Relaxed structures from a DFT study of interstitial C in WSe2 (P63/mmc)

They can include metastable forms and reference structures, such as a clean host or a free molecule. Learned potentials proposed many of the starting structures, and made any amorphous part.

A periodic cell (CSe76W38, charge +1, atomic moments summing to 0.9 μB), relaxed in r2SCAN+rVV10:
115
Lattice="-11.5501 -8.5737 0 -13.2001 5.7158 0 -6.6001 0 -13.1509" pbc="T T T"
Se -16.497 -7.615 -11.521
Se -24.76 -4.752 -11.498
Se -21.478 -4.756 -11.535
Se -14.828 -4.759 -11.533
Se -18.152 -4.742 -11.55
Se -26.398 -1.903 -11.506
Se -23.11 -1.897 -11.508
Se -19.813 -1.865 -11.54
Se -16.493 -1.867 -11.536
Se -13.193 -1.894 -11.502
Se -9.901 -1.898 -11.501
Se -24.746 0.961 -11.502
Se -21.457 0.971 -11.507
Se -18.152 0.976 -11.509
Se -14.852 0.97 -11.501
Se -11.555 0.958 -11.502
Se -8.256 0.958 -11.519
Se -19.803 3.816 -11.511
Se -16.499 3.821 -11.503
W -14.85 -6.654 -9.856
W -18.151 -6.649 -9.874
W -19.827 -3.776 -9.903
W -16.478 -3.777 -9.901
W -21.457 -0.937 -9.853
W -18.153 -0.939 -9.863
W -9.902 1.923 -9.855
W -26.405 -3.8 -9.834
W -23.105 -3.801 -9.845
W -13.199 -3.803 -9.846
W -24.754 -0.943 -9.84
W -14.85 -0.938 -9.848
W -11.547 -0.943 -9.835
W -8.247 -0.946 -9.848
W -23.101 1.916 -9.836
W -19.804 1.917 -9.842
W -16.502 1.919 -9.838
W -13.202 1.916 -9.837
W -18.155 4.77 -9.85
Se -18.153 -4.681 -8.296
Se -16.504 -7.605 -8.204
Se -11.554 -4.754 -8.176
Se -21.44 -4.744 -8.198
Se -14.864 -4.747 -8.198
Se -26.41 -1.89 -8.177
Se -23.101 -1.896 -8.181
Se -19.806 -1.897 -8.206
Se -16.503 -1.898 -8.203
Se -13.204 -1.898 -8.179
Se -9.894 -1.893 -8.172
Se -21.451 0.958 -8.177
Se -18.154 0.955 -8.184
Se -14.853 0.961 -8.175
Se -11.543 0.968 -8.179
Se -8.249 0.97 -8.202
Se -19.801 3.821 -8.177
Se -16.51 3.824 -8.174
Se -13.2 3.821 -8.172
Se -18.155 -6.122 -5.774
Se -14.915 -6.701 -4.863
Se -11.566 -6.671 -4.906
Se -23.114 -3.814 -4.917
Se -19.858 -3.785 -4.905
Se -16.442 -3.792 -4.905
Se -13.182 -3.815 -4.917
Se -9.887 -3.795 -4.898
Se -21.459 -0.938 -4.914
Se -18.149 -0.943 -4.923
Se -14.832 -0.94 -4.92
Se -11.527 -0.947 -4.897
Se -19.795 1.933 -4.882
Se -16.503 1.922 -4.9
Se -13.183 1.907 -4.906
Se -9.835 1.875 -4.868
Se -14.866 4.766 -4.891
Se -8.216 -0.914 -4.845
Se -4.973 -0.916 -4.842
C -6.575 1.681 -4.146
W -18.151 -4.882 -3.314
W -23.103 -1.907 -3.251
W -19.802 -1.888 -3.251
W -16.493 -1.887 -3.256
W -13.208 -7.621 -3.225
W -21.47 -4.771 -3.247
W -14.826 -4.772 -3.246
W -11.544 -4.762 -3.244
W -8.246 -4.762 -3.236
W -13.191 -1.907 -3.249
W -9.891 -1.902 -3.217
W -6.594 -1.908 -3.18
W -18.144 0.946 -3.238
W -14.844 0.955 -3.249
W -11.539 0.955 -3.228
W -16.503 3.81 -3.213
W -13.2 3.812 -3.241
W -8.221 0.927 -3.115
W -4.963 0.921 -3.104
Se -11.542 -6.668 -1.581
Se -23.102 -3.804 -1.578
Se -19.777 -3.832 -1.635
Se -16.521 -3.829 -1.64
Se -13.189 -3.804 -1.579
Se -9.899 -3.82 -1.571
Se -6.592 -3.841 -1.555
Se -21.452 -0.959 -1.584
Se -18.144 -0.966 -1.581
Se -14.845 -0.954 -1.589
Se -11.556 -0.951 -1.572
Se -16.49 1.889 -1.572
Se -13.201 1.906 -1.578
Se -14.84 4.761 -1.566
Se -14.816 -6.646 -1.53
Se -8.26 -0.991 -1.499
Se -4.933 -1.001 -1.489
Se -9.923 1.926 -1.537
Se -6.597 1.92 -1.42

A periodic cell (CSe36W18), relaxed in r2SCAN+rVV10:
55
Lattice="9.9001 0 0 4.95 8.5737 0 0 0 13.1509" pbc="T T T"
Se 11.52 6.65 1.543
Se 4.955 0.944 1.621
Se 1.691 0.979 1.609
Se 8.219 0.988 1.616
Se 3.296 3.82 1.618
Se 6.61 3.818 1.602
Se 9.902 3.867 1.553
Se 4.964 6.626 1.618
Se 8.297 6.644 1.551
W 3.316 1.914 3.274
W 6.58 1.925 3.273
W 9.905 2.062 3.275
W 4.957 4.732 3.275
W 8.274 4.777 3.273
W 11.521 4.79 3.274
W 6.74 7.545 3.274
W 13.06 7.54 3.276
W 9.909 7.577 3.273
C 14.84 8.564 3.275
Se 4.955 0.942 4.925
Se 1.69 0.979 4.937
Se 8.218 0.991 4.934
Se 3.295 3.818 4.93
Se 6.612 3.817 4.944
Se 4.964 6.621 4.934
Se 9.902 3.867 4.993
Se 8.297 6.643 4.995
Se 11.519 6.649 5.005
Se 3.298 1.904 8.179
Se 6.598 1.904 8.18
Se 9.899 1.904 8.182
Se 4.948 4.763 8.18
Se 8.249 4.763 8.185
Se 11.548 4.763 8.184
Se 6.598 7.621 8.181
Se 9.9 7.619 8.185
Se 13.201 7.622 8.181
W 1.654 0.957 9.844
W 4.952 0.958 9.844
W 8.253 0.957 9.844
W 3.304 3.812 9.844
W 6.602 3.813 9.844
W 9.903 3.813 9.845
W 4.954 6.671 9.844
W 8.252 6.673 9.845
W 11.556 6.673 9.845
Se 3.299 1.904 11.509
Se 6.598 1.903 11.508
Se 9.899 1.903 11.507
Se 4.948 4.761 11.508
Se 8.247 4.761 11.505
Se 11.551 4.762 11.505
Se 6.598 7.62 11.507
Se 9.9 7.621 11.506
Se 13.201 7.621 11.507

A periodic cell (CSe36W18, charge +1, atomic moments summing to 0.9 μB), relaxed in r2SCAN+rVV10:
55
Lattice="9.9001 0 0 4.95 8.5737 0 0 0 13.1509" pbc="T T T"
Se 1.651 0.954 1.604
Se 4.954 0.955 1.604
Se 8.253 0.95 1.607
Se 3.302 3.808 1.605
Se 6.603 3.809 1.605
Se 9.9 3.809 1.603
Se 4.954 6.666 1.608
Se 8.253 6.67 1.603
Se 11.549 6.666 1.606
W 3.296 1.898 3.264
W 6.596 1.897 3.264
W 9.895 1.899 3.264
W 4.946 4.754 3.263
W 8.245 4.758 3.263
W 11.544 4.753 3.264
W 6.597 7.615 3.264
W 9.895 7.616 3.264
W 13.194 7.611 3.264
Se 8.253 0.949 4.921
Se 1.651 0.953 4.923
Se 4.954 0.954 4.924
Se 3.302 3.808 4.921
Se 6.604 3.808 4.922
Se 9.9 3.81 4.924
Se 4.955 6.666 4.92
Se 8.253 6.669 4.925
Se 11.55 6.665 4.923
Se 4.92 4.764 8.136
Se 11.558 4.757 8.13
Se 13.199 7.497 8.092
Se 3.301 1.916 8.192
Se 6.61 1.884 8.18
Se 9.895 1.87 8.182
Se 8.241 4.865 8.171
Se 6.577 7.635 8.175
Se 9.924 7.631 8.188
W 8.256 0.68 9.841
W 1.652 0.957 9.843
W 4.969 0.964 9.843
C 8.246 2.684 9.84
W 3.29 3.841 9.843
W 6.532 3.896 9.844
W 9.968 3.888 9.841
W 4.93 6.644 9.842
W 11.584 6.631 9.842
W 8.251 6.742 9.842
Se 3.301 1.915 11.494
Se 6.611 1.882 11.506
Se 9.895 1.87 11.501
Se 8.242 4.863 11.515
Se 6.577 7.634 11.51
Se 9.924 7.63 11.497
Se 4.92 4.764 11.55
Se 11.557 4.756 11.554
Se 13.199 7.497 11.592

A periodic cell (CSe36W18, charge +1, atomic moments summing to 0.9 μB), relaxed in r2SCAN+rVV10:
55
Lattice="9.9001 0 0 4.95 8.5737 0 0 0 13.1509" pbc="T T T"
Se 1.644 0.95 1.641
Se 4.948 0.953 1.642
Se 8.248 0.953 1.639
Se 3.298 3.809 1.641
Se 6.598 3.811 1.639
Se 9.899 3.813 1.636
Se 4.945 6.666 1.64
Se 8.246 6.667 1.638
Se 11.547 6.668 1.638
W 3.289 1.897 3.298
W 6.593 1.899 3.298
W 9.891 1.902 3.298
W 4.941 4.755 3.299
W 8.242 4.756 3.299
W 11.541 4.757 3.298
W 6.589 7.612 3.298
W 9.89 7.613 3.298
W 13.189 7.615 3.297
Se 1.645 0.95 4.955
Se 4.949 0.952 4.954
Se 8.249 0.952 4.957
Se 3.298 3.808 4.956
Se 6.598 3.81 4.958
Se 9.901 3.811 4.96
Se 4.945 6.667 4.956
Se 8.246 6.666 4.957
Se 11.548 6.668 4.958
Se 3.292 1.813 8.134
Se 9.829 7.656 8.143
Se 6.586 1.905 8.201
Se 9.92 1.913 8.22
Se 4.988 4.713 8.203
Se 8.264 4.78 8.222
Se 11.562 4.76 8.207
Se 6.59 7.616 8.169
Se 13.18 7.699 8.204
W 1.678 0.922 9.872
W 4.925 0.939 9.871
W 8.249 1.007 9.872
W 3.318 3.595 9.871
W 6.632 3.797 9.872
W 9.929 3.829 9.872
C 13.062 5.61 9.865
W 5.007 6.711 9.873
W 8.238 6.713 9.872
W 11.403 6.787 9.87
Se 6.586 1.905 11.543
Se 9.92 1.913 11.525
Se 4.986 4.71 11.54
Se 8.265 4.78 11.521
Se 11.56 4.769 11.533
Se 13.181 7.692 11.54
Se 3.293 1.815 11.61
Se 6.592 7.616 11.576
Se 9.836 7.651 11.599

A periodic cell (CSe36W18, charge -1, atomic moments summing to 0.8 μB), relaxed in r2SCAN+rVV10:
55
Lattice="9.9001 0 0 4.95 8.5737 0 0 0 13.1509" pbc="T T T"
Se 1.651 0.957 1.547
Se 8.238 0.956 1.544
Se 3.303 3.82 1.549
Se 6.589 3.82 1.548
Se 9.894 3.823 1.549
Se 4.944 6.667 1.549
Se 8.251 6.678 1.539
Se 11.538 6.677 1.542
Se 4.94 0.956 1.551
W 3.294 1.913 3.208
W 6.583 1.907 3.203
W 9.887 1.901 3.203
W 4.941 4.761 3.219
W 8.231 4.779 3.198
W 11.551 4.774 3.199
W 6.599 7.61 3.199
W 9.889 7.62 3.215
W 13.183 7.612 3.199
Se 1.662 0.935 4.84
Se 8.223 0.938 4.841
Se 9.892 3.853 4.828
Se 4.944 0.961 4.878
Se 3.29 3.819 4.884
Se 6.602 3.815 4.879
Se 4.944 6.678 4.874
Se 8.242 6.675 4.879
Se 11.547 6.675 4.878
Se 9.953 2.066 7.142
Se 3.246 1.88 8.302
Se 6.661 1.88 8.302
Se 8.279 4.721 8.293
Se 11.528 4.731 8.294
Se 4.951 4.751 8.271
Se 9.902 7.613 8.277
Se 6.581 7.67 8.298
Se 13.227 7.671 8.297
C 9.89 1.846 8.969
W 4.956 0.946 9.943
W 3.305 3.804 9.935
W 6.607 3.802 9.936
W 4.959 6.664 9.939
W 8.249 6.666 9.937
W 11.562 6.671 9.94
W 1.606 0.979 10.023
W 8.303 0.975 10.021
W 9.912 3.73 9.992
Se 3.319 1.907 11.616
Se 6.582 1.905 11.616
Se 4.954 4.752 11.59
Se 8.25 4.755 11.596
Se 11.559 4.758 11.6
Se 6.604 7.593 11.613
Se 9.903 7.608 11.585
Se 13.203 7.589 11.615
Se 9.901 1.898 11.758

A periodic cell (CSe36W18, charge +1, net moment 1 μB), relaxed in HSE06:
55
Lattice="9.9001 0 0 4.95 8.5737 0 0 0 13.1509" pbc="T T T"
Se 1.65 0.949 1.588
Se 4.949 0.943 1.595
Se 8.249 0.945 1.589
Se 3.313 3.796 1.574
Se 6.59 3.795 1.575
Se 9.899 3.815 1.573
Se 4.951 6.655 1.588
Se 8.244 6.678 1.573
Se 11.558 6.676 1.575
W 3.292 1.897 3.239
W 6.596 1.894 3.239
W 9.893 1.899 3.229
W 4.946 4.745 3.235
W 8.222 4.771 3.206
W 11.568 4.767 3.206
W 6.591 7.61 3.235
W 9.894 7.603 3.235
W 13.201 7.607 3.236
Se 9.898 3.867 4.802
Se 1.648 0.948 4.885
Se 4.95 0.94 4.886
Se 8.251 0.946 4.885
Se 3.297 3.807 4.884
Se 6.606 3.806 4.884
Se 4.953 6.655 4.889
Se 8.243 6.663 4.882
Se 11.558 6.659 4.881
Se 9.902 2.497 7.367
Se 3.25 1.872 8.284
Se 6.63 1.878 8.282
Se 4.947 4.767 8.256
Se 8.182 4.797 8.253
Se 11.611 4.79 8.258
Se 9.898 7.623 8.253
Se 6.575 7.657 8.285
Se 13.231 7.657 8.298
C 9.918 1.682 8.97
W 9.908 3.691 9.819
W 4.95 0.94 9.928
W 3.32 3.795 9.903
W 6.585 3.801 9.902
W 4.967 6.657 9.941
W 8.25 6.686 9.917
W 11.551 6.689 9.915
W 1.632 0.918 10.009
W 8.279 0.935 9.997
Se 8.281 4.722 11.5
Se 11.517 4.725 11.5
Se 3.316 1.909 11.592
Se 6.579 1.909 11.585
Se 4.95 4.741 11.574
Se 6.612 7.572 11.621
Se 9.899 7.605 11.575
Se 13.194 7.583 11.603
Se 9.9 1.907 11.686

A periodic cell (CSe36W18), relaxed in HSE06:
55
Lattice="9.9001 0 0 4.95 8.5737 0 0 0 13.1509" pbc="T T T"
Se 1.651 0.949 1.58
Se 4.949 0.946 1.589
Se 8.249 0.947 1.58
Se 3.313 3.799 1.572
Se 6.591 3.797 1.572
Se 9.9 3.816 1.569
Se 4.951 6.656 1.585
Se 8.248 6.677 1.567
Se 11.553 6.675 1.567
W 3.291 1.896 3.233
W 6.596 1.894 3.232
W 9.894 1.899 3.223
W 4.947 4.745 3.232
W 8.226 4.771 3.204
W 11.565 4.769 3.203
W 6.597 7.611 3.227
W 9.895 7.605 3.229
W 13.194 7.609 3.227
Se 9.9 3.864 4.803
Se 1.647 0.944 4.876
Se 4.95 0.943 4.882
Se 8.251 0.941 4.874
Se 3.296 3.808 4.881
Se 6.608 3.805 4.88
Se 4.952 6.66 4.88
Se 8.245 6.664 4.877
Se 11.556 6.661 4.878
Se 9.902 2.49 7.349
Se 3.242 1.871 8.295
Se 6.646 1.867 8.3
Se 4.951 4.762 8.26
Se 8.196 4.801 8.267
Se 11.606 4.807 8.265
Se 9.9 7.621 8.272
Se 6.567 7.659 8.293
Se 13.233 7.663 8.302
C 9.904 1.657 8.964
W 9.912 3.681 9.814
W 4.945 0.944 9.934
W 3.32 3.803 9.906
W 6.591 3.8 9.908
W 4.96 6.657 9.945
W 8.234 6.69 9.923
W 11.569 6.687 9.926
W 1.62 0.923 10.015
W 8.286 0.933 10.018
Se 8.286 4.723 11.496
Se 11.518 4.723 11.501
Se 3.311 1.915 11.592
Se 6.575 1.912 11.593
Se 4.952 4.739 11.574
Se 6.603 7.571 11.624
Se 9.898 7.604 11.57
Se 13.199 7.576 11.618
Se 9.902 1.913 11.692

A periodic cell (CSe36W18, charge -1, net moment 1 μB), relaxed in HSE06:
55
Lattice="9.9001 0 0 4.95 8.5737 0 0 0 13.1509" pbc="T T T"
Se 4.951 0.94 1.548
Se 8.258 6.664 1.546
Se 1.657 0.944 1.557
Se 8.247 0.942 1.553
Se 3.307 3.811 1.556
Se 6.594 3.809 1.554
Se 9.902 3.806 1.554
Se 4.95 6.658 1.555
Se 11.547 6.659 1.557
W 3.31 1.9 3.196
W 6.587 1.893 3.193
W 9.892 1.891 3.204
W 4.946 4.754 3.213
W 8.243 4.763 3.193
W 11.55 4.751 3.204
W 6.603 7.594 3.195
W 9.894 7.609 3.209
W 13.193 7.602 3.201
Se 1.682 0.926 4.816
Se 8.225 0.936 4.831
Se 9.89 3.829 4.832
Se 4.955 0.948 4.859
Se 3.302 3.801 4.864
Se 6.606 3.801 4.856
Se 4.953 6.667 4.861
Se 8.251 6.658 4.86
Se 11.553 6.659 4.861
Se 10.073 1.864 7.153
Se 3.261 1.906 8.308
Se 6.657 1.903 8.314
Se 8.284 4.722 8.316
Se 11.499 4.729 8.319
Se 4.94 4.771 8.287
Se 9.895 7.628 8.293
Se 6.578 7.666 8.309
Se 13.21 7.685 8.317
C 9.846 1.926 8.971
W 4.954 0.964 9.944
W 3.297 3.824 9.94
W 6.598 3.825 9.944
W 4.947 6.681 9.942
W 8.248 6.673 9.942
W 11.548 6.681 9.946
W 1.585 1.004 9.993
W 8.298 0.991 10.023
W 9.898 3.757 10.027
Se 3.3 1.915 11.592
Se 6.574 1.923 11.607
Se 4.942 4.771 11.587
Se 8.228 4.779 11.606
Se 11.56 4.776 11.607
Se 6.595 7.624 11.59
Se 9.892 7.628 11.58
Se 13.193 7.605 11.608
Se 9.896 1.906 11.749

A periodic cell (CSe36W18, charge -2), relaxed in HSE06:
55
Lattice="9.9001 0 0 4.95 8.5737 0 0 0 13.1509" pbc="T T T"
Se 1.654 0.945 1.548
Se 4.95 0.942 1.544
Se 8.247 0.943 1.548
Se 9.901 3.806 1.546
Se 8.255 6.663 1.542
Se 11.545 6.663 1.545
Se 3.305 3.808 1.551
Se 6.596 3.807 1.552
Se 4.95 6.658 1.553
W 3.302 1.893 3.19
W 6.59 1.889 3.192
W 9.894 1.893 3.203
W 4.945 4.751 3.205
W 8.249 4.762 3.189
W 11.544 4.758 3.191
W 6.606 7.603 3.189
W 9.893 7.608 3.201
W 13.188 7.605 3.192
Se 1.676 0.929 4.826
Se 8.23 0.932 4.831
Se 9.9 3.834 4.83
Se 4.95 0.944 4.855
Se 3.295 3.801 4.854
Se 6.609 3.798 4.852
Se 4.95 6.668 4.851
Se 8.249 6.659 4.854
Se 11.548 6.661 4.855
Se 9.927 1.926 7.109
Se 3.226 1.895 8.319
Se 6.667 1.895 8.315
Se 8.301 4.718 8.324
Se 11.497 4.716 8.322
Se 4.95 4.77 8.292
Se 9.895 7.625 8.305
Se 6.579 7.696 8.323
Se 13.221 7.691 8.316
C 9.899 1.908 8.973
W 4.953 0.969 9.948
W 3.302 3.818 9.941
W 6.61 3.816 9.944
W 4.954 6.686 9.945
W 11.561 6.676 9.948
W 1.587 0.999 10.036
W 8.316 0.996 10.026
W 9.901 3.741 10.035
W 8.243 6.673 9.953
Se 3.317 1.923 11.609
Se 6.581 1.918 11.607
Se 4.949 4.768 11.583
Se 8.233 4.773 11.609
Se 11.569 4.774 11.606
Se 6.597 7.609 11.612
Se 9.9 7.626 11.577
Se 13.197 7.607 11.608
Se 9.893 1.906 11.771

A periodic cell (CSe36W18, charge +2), relaxed in HSE06:
55
Lattice="9.9001 0 0 4.95 8.5737 0 0 0 13.1509" pbc="T T T"
Se 8.252 0.95 1.615
Se 1.65 0.957 1.613
Se 4.954 0.957 1.613
Se 3.3 3.811 1.615
Se 6.603 3.811 1.614
Se 9.899 3.811 1.615
Se 4.955 6.666 1.617
Se 8.251 6.674 1.616
Se 11.548 6.667 1.617
W 3.296 1.902 3.264
W 6.598 1.9 3.264
W 9.895 1.9 3.264
W 4.947 4.756 3.263
W 8.245 4.761 3.264
W 11.545 4.756 3.264
W 6.596 7.62 3.264
W 9.896 7.621 3.263
W 13.197 7.613 3.264
Se 8.252 0.95 4.912
Se 1.649 0.957 4.914
Se 4.954 0.956 4.914
Se 3.301 3.811 4.913
Se 6.603 3.81 4.913
Se 9.898 3.811 4.912
Se 4.955 6.666 4.91
Se 8.251 6.673 4.912
Se 11.549 6.667 4.91
Se 8.245 4.911 8.135
Se 13.194 7.452 8.079
Se 3.302 1.925 8.192
Se 6.651 1.882 8.199
Se 9.857 1.879 8.194
Se 4.956 4.747 8.176
Se 11.532 4.739 8.162
Se 6.569 7.66 8.191
Se 9.929 7.657 8.193
W 8.254 0.59 9.845
W 1.638 0.987 9.842
W 4.975 0.982 9.844
C 8.244 2.534 9.84
W 3.289 3.826 9.842
W 6.66 3.925 9.846
W 9.859 3.92 9.839
W 4.928 6.648 9.843
W 11.573 6.629 9.842
W 8.255 6.753 9.842
Se 3.301 1.925 11.492
Se 6.643 1.879 11.495
Se 9.858 1.881 11.487
Se 4.955 4.746 11.511
Se 11.53 4.738 11.519
Se 6.571 7.66 11.494
Se 9.928 7.654 11.491
Se 8.25 4.91 11.55
Se 13.193 7.449 11.607

A periodic cell (CSe36W18, net moment 2 μB), relaxed in HSE06:
55
Lattice="9.9001 0 0 4.95 8.5737 0 0 0 13.1509" pbc="T T T"
Se 1.654 0.945 1.569
Se 4.95 0.941 1.565
Se 8.247 0.943 1.571
Se 3.309 3.808 1.563
Se 6.595 3.807 1.564
Se 9.901 3.806 1.569
Se 4.951 6.655 1.564
Se 8.253 6.664 1.562
Se 11.547 6.664 1.564
W 3.304 1.901 3.21
W 6.585 1.9 3.211
W 9.895 1.893 3.218
W 4.947 4.752 3.224
W 8.236 4.759 3.209
W 11.556 4.756 3.209
W 6.597 7.597 3.21
W 9.894 7.607 3.222
W 13.196 7.596 3.211
Se 1.677 0.929 4.837
Se 8.224 0.929 4.84
Se 9.9 3.838 4.836
Se 4.95 0.948 4.869
Se 3.301 3.805 4.873
Se 6.602 3.804 4.873
Se 4.952 6.661 4.873
Se 8.247 6.659 4.871
Se 11.553 6.659 4.87
Se 9.917 1.92 7.169
Se 3.257 1.904 8.299
Se 6.639 1.906 8.301
Se 8.276 4.735 8.299
Se 11.522 4.736 8.298
Se 4.948 4.768 8.275
Se 9.899 7.627 8.272
Se 6.583 7.666 8.299
Se 13.216 7.664 8.301
C 9.895 1.901 8.969
W 4.954 0.954 9.932
W 3.305 3.822 9.932
W 6.601 3.825 9.933
W 4.956 6.673 9.934
W 8.26 6.681 9.931
W 11.547 6.683 9.932
W 1.609 0.989 9.995
W 8.295 0.986 9.995
W 9.906 3.765 9.993
Se 3.31 1.915 11.591
Se 6.585 1.915 11.591
Se 4.948 4.767 11.583
Se 8.242 4.775 11.59
Se 11.557 4.775 11.589
Se 6.602 7.614 11.591
Se 9.899 7.627 11.576
Se 13.196 7.611 11.59
Se 9.897 1.908 11.725

A periodic cell (CSe36W18, charge +1, net moment 1 μB), relaxed in DD-RSH-CAM:
55
Lattice="9.9001 0 0 4.95 8.5737 0 0 0 13.1509" pbc="T T T"
Se 1.651 0.949 1.585
Se 4.949 0.944 1.591
Se 8.249 0.945 1.585
Se 3.314 3.796 1.57
Se 6.59 3.795 1.571
Se 9.9 3.816 1.569
Se 4.952 6.655 1.583
Se 8.245 6.678 1.569
Se 11.558 6.677 1.57
W 3.292 1.897 3.239
W 6.596 1.895 3.239
W 9.893 1.899 3.229
W 4.946 4.745 3.235
W 8.222 4.772 3.205
W 11.568 4.767 3.206
W 6.591 7.61 3.235
W 9.894 7.603 3.235
W 13.202 7.607 3.236
Se 9.898 3.868 4.805
Se 1.649 0.948 4.889
Se 4.95 0.941 4.89
Se 8.251 0.946 4.888
Se 3.298 3.808 4.889
Se 6.606 3.807 4.888
Se 4.953 6.655 4.893
Se 8.243 6.663 4.886
Se 11.559 6.659 4.885
Se 9.903 2.494 7.364
Se 8.183 4.796 8.248
Se 9.898 7.624 8.249
Se 3.25 1.871 8.28
Se 6.63 1.877 8.278
Se 4.947 4.767 8.252
Se 11.61 4.79 8.254
Se 6.575 7.657 8.281
Se 13.23 7.656 8.294
C 9.918 1.681 8.97
W 9.908 3.692 9.819
W 4.95 0.941 9.928
W 3.319 3.794 9.903
W 6.586 3.8 9.902
W 4.967 6.658 9.941
W 8.251 6.686 9.917
W 11.55 6.689 9.916
W 1.633 0.92 10.009
W 8.278 0.936 9.997
Se 8.281 4.721 11.504
Se 11.516 4.724 11.504
Se 3.316 1.909 11.597
Se 6.578 1.909 11.591
Se 4.949 4.741 11.577
Se 6.612 7.572 11.625
Se 9.899 7.605 11.58
Se 13.193 7.583 11.607
Se 9.9 1.907 11.688

A periodic cell (CSe36W18), relaxed in DD-RSH-CAM:
55
Lattice="9.9001 0 0 4.95 8.5737 0 0 0 13.1509" pbc="T T T"
Se 1.652 0.949 1.577
Se 4.949 0.946 1.585
Se 8.249 0.947 1.577
Se 3.314 3.799 1.568
Se 6.592 3.797 1.568
Se 9.9 3.817 1.566
Se 4.952 6.656 1.582
Se 8.248 6.677 1.564
Se 11.554 6.676 1.563
W 3.291 1.897 3.234
W 6.596 1.894 3.233
W 9.894 1.899 3.223
W 4.947 4.745 3.232
W 8.226 4.772 3.204
W 11.566 4.769 3.203
W 6.598 7.611 3.227
W 9.895 7.605 3.23
W 13.194 7.608 3.227
Se 9.901 3.864 4.806
Se 1.647 0.944 4.88
Se 4.95 0.943 4.886
Se 8.251 0.941 4.878
Se 3.296 3.808 4.885
Se 6.608 3.805 4.885
Se 4.952 6.66 4.884
Se 8.246 6.665 4.882
Se 11.556 6.662 4.882
Se 9.902 2.489 7.348
Se 3.242 1.871 8.29
Se 6.645 1.867 8.296
Se 4.95 4.762 8.256
Se 8.196 4.8 8.262
Se 11.605 4.807 8.261
Se 9.899 7.621 8.268
Se 6.567 7.659 8.289
Se 13.233 7.663 8.297
C 9.904 1.656 8.964
W 9.913 3.683 9.814
W 4.944 0.945 9.934
W 3.32 3.802 9.905
W 6.592 3.8 9.907
W 4.96 6.657 9.944
W 8.234 6.69 9.923
W 11.568 6.687 9.926
W 1.621 0.923 10.015
W 8.285 0.933 10.018
Se 8.286 4.722 11.5
Se 11.518 4.722 11.505
Se 3.311 1.915 11.597
Se 6.574 1.912 11.597
Se 4.952 4.739 11.578
Se 6.603 7.57 11.627
Se 9.897 7.604 11.574
Se 13.199 7.576 11.621
Se 9.902 1.913 11.694

A periodic cell (CSe36W18, charge -1, net moment 1 μB), relaxed in DD-RSH-CAM:
55
Lattice="9.9001 0 0 4.95 8.5737 0 0 0 13.1509" pbc="T T T"
Se 4.952 0.94 1.544
Se 8.247 0.942 1.55
Se 8.258 6.664 1.542
Se 1.658 0.944 1.554
Se 3.307 3.811 1.552
Se 6.594 3.81 1.55
Se 9.903 3.807 1.551
Se 4.95 6.658 1.552
Se 11.547 6.659 1.554
W 3.31 1.901 3.196
W 6.587 1.893 3.194
W 9.892 1.891 3.204
W 4.946 4.754 3.214
W 8.243 4.763 3.193
W 11.549 4.751 3.204
W 6.603 7.594 3.196
W 9.894 7.609 3.21
W 13.193 7.602 3.201
Se 1.682 0.927 4.82
Se 8.226 0.936 4.836
Se 9.89 3.83 4.837
Se 4.955 0.948 4.864
Se 3.302 3.801 4.869
Se 6.606 3.801 4.86
Se 4.954 6.667 4.865
Se 8.251 6.658 4.864
Se 11.553 6.659 4.866
Se 10.071 1.864 7.152
Se 3.261 1.906 8.303
Se 6.656 1.903 8.309
Se 8.284 4.722 8.312
Se 11.498 4.728 8.314
Se 4.94 4.771 8.282
Se 9.894 7.627 8.289
Se 6.578 7.665 8.304
Se 13.21 7.685 8.312
C 9.845 1.926 8.971
W 4.954 0.965 9.944
W 3.297 3.824 9.938
W 6.599 3.825 9.943
W 4.947 6.681 9.941
W 8.248 6.673 9.943
W 11.548 6.68 9.946
W 1.586 1.004 9.992
W 8.297 0.99 10.023
W 9.898 3.758 10.026
Se 3.3 1.915 11.596
Se 6.574 1.923 11.61
Se 4.942 4.771 11.59
Se 8.227 4.779 11.609
Se 11.56 4.776 11.61
Se 6.595 7.624 11.593
Se 9.892 7.628 11.583
Se 13.193 7.605 11.611
Se 9.895 1.906 11.752

A periodic cell (CSe36W18, charge -2), relaxed in DD-RSH-CAM:
55
Lattice="9.9001 0 0 4.95 8.5737 0 0 0 13.1509" pbc="T T T"
Se 1.655 0.945 1.544
Se 4.951 0.942 1.541
Se 8.246 0.943 1.545
Se 3.304 3.808 1.547
Se 6.597 3.807 1.549
Se 9.901 3.807 1.542
Se 4.95 6.658 1.55
Se 8.255 6.663 1.538
Se 11.546 6.663 1.542
W 3.302 1.893 3.191
W 6.59 1.889 3.192
W 9.895 1.893 3.202
W 4.945 4.751 3.205
W 8.249 4.763 3.189
W 11.543 4.758 3.191
W 6.606 7.603 3.189
W 9.893 7.608 3.201
W 13.188 7.605 3.193
Se 1.677 0.929 4.83
Se 8.231 0.932 4.834
Se 9.9 3.835 4.835
Se 4.95 0.944 4.86
Se 3.295 3.801 4.859
Se 6.609 3.798 4.856
Se 4.95 6.668 4.856
Se 8.249 6.659 4.859
Se 11.548 6.661 4.86
Se 9.927 1.926 7.11
Se 3.226 1.895 8.314
Se 6.666 1.895 8.311
Se 8.3 4.718 8.319
Se 11.497 4.716 8.317
Se 4.95 4.77 8.287
Se 9.894 7.624 8.301
Se 6.579 7.696 8.318
Se 13.22 7.691 8.311
C 9.899 1.908 8.974
W 4.953 0.969 9.948
W 3.302 3.818 9.939
W 6.609 3.816 9.942
W 4.954 6.686 9.944
W 11.562 6.676 9.948
W 1.588 0.998 10.035
W 8.315 0.996 10.026
W 9.901 3.742 10.034
W 8.242 6.673 9.953
Se 3.317 1.924 11.612
Se 6.58 1.918 11.61
Se 4.949 4.768 11.586
Se 8.232 4.772 11.613
Se 11.569 4.774 11.609
Se 6.596 7.609 11.615
Se 9.899 7.625 11.58
Se 13.197 7.607 11.611
Se 9.893 1.905 11.773
